Relaxed structures: BaMoSe3

Hydrostatic pressure was applied to BaMoSe3. The atoms and the lattice relaxed at each pressure.

BaMoSe3 (P63/mmc), spin-polarized, relaxed in MS1 (VASP):
{"group": "P6_3/mmc", "cell": {"a": 7.114, "c": 6.047}, "sites": [["Ba", "2c", "1/3", "2/3", 0.25], ["Mo", "2a", 0, 0, 0], ["Se", "6h", 0.1689, 0.3378, 0.75]]}

BaMoSe3 (P63/mmc), at 1 GPa, spin-polarized, relaxed in r2SCAN (VASP):
{"group": "P6_3/mmc", "cell": {"a": 7.034, "c": 6.01}, "sites": [["Ba", "2c", "1/3", "2/3", 0.25], ["Mo", "2a", 0, 0, 0], ["Se", "6h", 0.1709, 0.3417, 0.75]]}

BaMoSe3 (P63/mmc), at 1 GPa, spin-polarized, relaxed in PBEsol (GPAW):
{"group": "P6_3/mmc", "cell": {"a": 6.892, "c": 5.912}, "sites": [["Ba", "2c", "1/3", "2/3", 0.25], ["Mo", "2a", 0, 0, 0], ["Se", "6h", 0.1738, 0.3476, 0.75]]}

BaMoSe3 (P63/mmc), at 1 GPa, spin-polarized, relaxed in MS1 (VASP):
{"group": "P6_3/mmc", "cell": {"a": 7.055, "c": 6.011}, "sites": [["Ba", "2c", "1/3", "2/3", 0.25], ["Mo", "2a", 0, 0, 0], ["Se", "6h", 0.1702, 0.3404, 0.75]]}

BaMoSe3 (P63/mmc), at 2 GPa, spin-polarized, relaxed in r2SCAN (VASP):
{"group": "P6_3/mmc", "cell": {"a": 6.987, "c": 5.978}, "sites": [["Ba", "2c", "1/3", "2/3", 0.25], ["Mo", "2a", 0, 0, 0], ["Se", "6h", 0.1719, 0.3437, 0.75]]}

BaMoSe3 (P63/mmc), at 2 GPa, spin-polarized, relaxed in PBEsol (GPAW):
{"group": "P6_3/mmc", "cell": {"a": 6.849, "c": 5.884}, "sites": [["Ba", "2c", "1/3", "2/3", 0.25], ["Mo", "2a", 0, 0, 0], ["Se", "6h", 0.1747, 0.3494, 0.75]]}

BaMoSe3 (P63/mmc), at 2 GPa, spin-polarized, relaxed in MS1 (VASP):
{"group": "P6_3/mmc", "cell": {"a": 7.002, "c": 5.977}, "sites": [["Ba", "2c", "1/3", "2/3", 0.25], ["Mo", "2a", 0, 0, 0], ["Se", "6h", 0.1714, 0.3428, 0.75]]}

BaMoSe3 (P63/mmc), at 3 GPa, spin-polarized, relaxed in r2SCAN (VASP):
{"group": "P6_3/mmc", "cell": {"a": 6.945, "c": 5.948}, "sites": [["Ba", "2c", "1/3", "2/3", 0.25], ["Mo", "2a", 0, 0, 0], ["Se", "6h", 0.1728, 0.3456, 0.75]]}

BaMoSe3 (P63/mmc), at 3 GPa, spin-polarized, relaxed in PBEsol (GPAW):
{"group": "P6_3/mmc", "cell": {"a": 6.811, "c": 5.857}, "sites": [["Ba", "2c", "1/3", "2/3", 0.25], ["Mo", "2a", 0, 0, 0], ["Se", "6h", 0.1756, 0.3511, 0.75]]}

BaMoSe3 (P63/mmc), at 3 GPa, spin-polarized, relaxed in MS1 (VASP):
{"group": "P6_3/mmc", "cell": {"a": 6.955, "c": 5.946}, "sites": [["Ba", "2c", "1/3", "2/3", 0.25], ["Mo", "2a", 0, 0, 0], ["Se", "6h", 0.1724, 0.3449, 0.75]]}

BaMoSe3 (P63/mmc), at 4 GPa, spin-polarized, relaxed in r2SCAN (VASP):
{"group": "P6_3/mmc", "cell": {"a": 6.906, "c": 5.919}, "sites": [["Ba", "2c", "1/3", "2/3", 0.25], ["Mo", "2a", 0, 0, 0], ["Se", "6h", 0.1736, 0.3473, 0.75]]}

BaMoSe3 (P63/mmc), at 4 GPa, spin-polarized, relaxed in PBEsol (GPAW):
{"group": "P6_3/mmc", "cell": {"a": 6.776, "c": 5.83}, "sites": [["Ba", "2c", "1/3", "2/3", 0.25], ["Mo", "2a", 0, 0, 0], ["Se", "6h", 0.1764, 0.3527, 0.75]]}

BaMoSe3 (P63/mmc), at 4 GPa, spin-polarized, relaxed in MS1 (VASP):
{"group": "P6_3/mmc", "cell": {"a": 6.912, "c": 5.918}, "sites": [["Ba", "2c", "1/3", "2/3", 0.25], ["Mo", "2a", 0, 0, 0], ["Se", "6h", 0.1734, 0.3468, 0.75]]}
